Relaxed structures: BAs

Films of BAs with (110) faces were cut to different thicknesses. Each has the bulk's composition, and bare surfaces. The in-plane lattice was held at the bulk's, and all atoms relaxed.

The (110) surface of BAs (F-43m), 5.1 Å film, relaxed in PBE (VASP):
6
Lattice="4.8165 0 0 0 3.4058 0 0 0 16.4057" pbc="T T F"
As 3.594 0 6.301
B 2.593 1.703 6.871
B 4.641 0 8.203
As 1.046 1.703 8.203
B 2.593 1.703 9.535
As 3.594 0 10.105
